Relaxed structures: Hg2ZnSe2Te

In Hg2ZnSe2Te, a fraction x of the Zn atoms was replaced by Mg. Every composition used one cell of 12 atoms with 2 of these sites, and the atoms and the lattice relaxed.

Hg2ZnSe2Te (started in I-4m2), relaxed in GAM (VASP):
{"group": "F222", "cell": {"a": 6.321, "b": 6.323, "c": 19.236}, "sites": [["Hg", "8g", 0, 0, 0.3453], ["Se", "8h", 0.25, 0.25, 0.0685], ["Te", "4d", 0.25, 0.25, 0.75], ["Zn", "4a", 0, 0, 0]]}

Hg2ZnSe2Te (I-4m2), relaxed in revPBE0 (our DFT code):
{"group": "I-4m2", "cell": {"a": 4.366, "c": 18.591}, "sites": [["Hg", "4e", 0, 0, 0.3452], ["Se", "4f", 0, 0.5, 0.0693], ["Te", "2d", 0, 0.5, 0.75], ["Zn", "2a", 0, 0, 0]]}

Hg2ZnSe2Te (started in I-4m2), relaxed in vdW-DF-cx (SIESTA):
{"group": "F222", "cell": {"a": 6.137, "b": 6.138, "c": 18.0}, "sites": [["Hg", "8g", 0, 0, 0.3465], ["Se", "8h", 0.25, 0.25, 0.0682], ["Te", "4d", 0.25, 0.25, 0.75], ["Zn", "4a", 0, 0, 0]]}

Hg4MgZnSe4Te2 (C222), relaxed in PBEsol (our DFT code):
{"group": "C222", "cell": {"a": 6.166, "b": 18.244, "c": 6.172}, "sites": [["Hg", "4g", 0, 0.3463, 0], ["Hg", "4h", 0, 0.1565, 0.5], ["Mg", "2a", 0, 0, 0], ["Se", "8l", 0.242, 0.4291, 0.2604], ["Te", "4k", 0.25, 0.25, 0.7542], ["Zn", "2c", 0, 0.5, 0.5]]}

Hg4MgZnSe4Te2 (C222), relaxed in GAM (VASP):
{"group": "C222", "cell": {"a": 6.378, "b": 19.175, "c": 6.379}, "sites": [["Hg", "4g", 0, 0.3452, 0], ["Hg", "4h", 0, 0.1559, 0.5], ["Mg", "2a", 0, 0, 0], ["Se", "8l", 0.245, 0.4304, 0.2558], ["Te", "4k", 0.25, 0.25, 0.7519], ["Zn", "2c", 0, 0.5, 0.5]]}

Hg4MgZnSe4Te2 (C222), relaxed in revPBE0 (our DFT code):
{"group": "C222", "cell": {"a": 6.245, "b": 18.565, "c": 6.246}, "sites": [["Hg", "4g", 0, 0.3453, 0], ["Hg", "4h", 0, 0.1566, 0.5], ["Mg", "2a", 0, 0, 0], ["Se", "8l", 0.2435, 0.4286, 0.2578], ["Te", "4k", 0.25, 0.25, 0.7528], ["Zn", "2c", 0, 0.5, 0.5]]}

Hg4MgZnSe4Te2 (C222), relaxed in HSE06 (VASP):
{"group": "C222", "cell": {"a": 6.21, "b": 18.433, "c": 6.212}, "sites": [["Hg", "4g", 0, 0.3454, 0], ["Hg", "4h", 0, 0.1563, 0.5], ["Mg", "2a", 0, 0, 0], ["Se", "8l", 0.2437, 0.429, 0.2576], ["Te", "4k", 0.25, 0.25, 0.7526], ["Zn", "2c", 0, 0.5, 0.5]]}

Hg4MgZnSe4Te2 (C222), relaxed in vdW-DF-cx (SIESTA):
{"group": "C222", "cell": {"a": 6.216, "b": 17.878, "c": 6.239}, "sites": [["Hg", "4g", 0, 0.3487, 0], ["Hg", "4h", 0, 0.1572, 0.5], ["Mg", "2a", 0, 0, 0], ["Se", "8l", 0.243, 0.4291, 0.262], ["Te", "4k", 0.25, 0.25, 0.7573], ["Zn", "2c", 0, 0.5, 0.5]]}

Hg2MgSe2Te (I-4m2), relaxed in r2SCAN (our DFT code):
{"group": "I-4m2", "cell": {"a": 4.438, "c": 18.433}, "sites": [["Hg", "4e", 0, 0, 0.3437], ["Mg", "2a", 0, 0, 0], ["Se", "4f", 0, 0.5, 0.5728], ["Te", "2c", 0, 0.5, 0.25]]}

Hg2MgSe2Te (I-4m2), relaxed in PBEsol (our DFT code):
{"group": "I-4m2", "cell": {"a": 4.415, "c": 18.266}, "sites": [["Hg", "4e", 0, 0, 0.3433], ["Mg", "2a", 0, 0, 0], ["Se", "4f", 0, 0.5, 0.5739], ["Te", "2c", 0, 0.5, 0.25]]}

Hg2MgSe2Te (I-4m2), relaxed in revPBE0 (our DFT code):
{"group": "I-4m2", "cell": {"a": 4.459, "c": 18.593}, "sites": [["Hg", "4e", 0, 0, 0.3432], ["Mg", "2a", 0, 0, 0], ["Se", "4f", 0, 0.5, 0.5737], ["Te", "2c", 0, 0.5, 0.25]]}

Hg2MgSe2Te (I-4m2), relaxed in HSE06 (VASP):
{"group": "I-4m2", "cell": {"a": 4.434, "c": 18.444}, "sites": [["Hg", "4e", 0, 0, 0.3434], ["Mg", "2a", 0, 0, 0], ["Se", "4f", 0, 0.5, 0.5732], ["Te", "2c", 0, 0.5, 0.25]]}
